Relaxed structures: TaCu

Films of TaCu with (11-20) faces were cut to different thicknesses. Each has the bulk's composition, and bare surfaces. Indices refer to the conventional cell of the ordered crystal (R-3m). On the cubic axes of the simpler crystal in which Ta and Cu aren't told apart, (11-20) is of the type {110}. The in-plane lattice was held at the bulk's, and all atoms relaxed.

TaCu (R-3m), relaxed in PBEsol (Quantum ESPRESSO):
{"group": "R-3m", "cell": {"a": 2.755, "c": 13.658}, "sites": [["Cu", "3a", 0, 0, 0], ["Ta", "3b", 0, 0, 0.5]]}

The (11-20) surface of TaCu (R-3m), 5.5 Å film, relaxed in PBEsol (Quantum ESPRESSO):
8
Lattice="4.8236 -0.002 0 -1.5732 4.5075 0 0 0 17.1401" pbc="T T F"
Ta 2.412 -0.001 6.634
Cu -0.787 2.254 6.912
Cu 0 0 7.63
Ta 1.625 2.253 7.863
Ta 2.412 -0.001 9.277
Cu -0.787 2.254 9.51
Cu 0 0 10.228
Ta 1.625 2.253 10.506

The (11-20) surface of TaCu (R-3m), 6.9 Å film, relaxed in PBEsol (Quantum ESPRESSO):
10
Lattice="4.8236 -0.002 0 -1.5732 4.5075 0 0 0 18.5201" pbc="T T F"
Ta 2.412 -0.001 6.616
Cu -0.787 2.254 6.791
Cu 0 0 7.816
Ta 1.625 2.253 7.829
Ta 2.412 -0.001 9.26
Cu -0.787 2.254 9.26
Cu 0 0 10.704
Ta 1.625 2.253 10.691
Cu -0.787 2.254 11.729
Ta 2.412 -0.001 11.904

The (11-20) surface of TaCu (R-3m), 8.3 Å film, relaxed in PBEsol (Quantum ESPRESSO):
12
Lattice="4.8236 -0.002 0 -1.5732 4.5075 0 0 0 19.9001" pbc="T T F"
Ta 2.412 -0.001 6.604
Cu -0.787 2.254 6.857
Cu 0 0 7.793
Ta 1.625 2.253 7.856
Ta 2.412 -0.001 9.226
Cu -0.787 2.254 9.407
Cu 0 0 10.493
Ta 1.625 2.253 10.674
Ta 2.412 -0.001 12.044
Cu -0.787 2.254 12.107
Cu 0 0 13.043
Ta 1.625 2.253 13.296

The (11-20) surface of TaCu (R-3m), 9.7 Å film, relaxed in PBEsol (Quantum ESPRESSO):
14
Lattice="4.8236 -0.002 0 -1.5732 4.5075 0 0 0 21.2801" pbc="T T F"
Ta 2.412 -0.001 6.64
Cu -0.787 2.254 6.838
Cu 0 0 7.829
Ta 1.625 2.253 7.807
Ta 2.412 -0.001 9.254
Cu -0.787 2.254 9.362
Cu 0 0 10.64
Ta 1.625 2.253 10.64
Cu -0.787 2.254 11.918
Ta 2.412 -0.001 12.026
Cu 0 0 13.451
Ta 1.625 2.253 13.473
Cu -0.787 2.254 14.442
Ta 2.412 -0.001 14.64
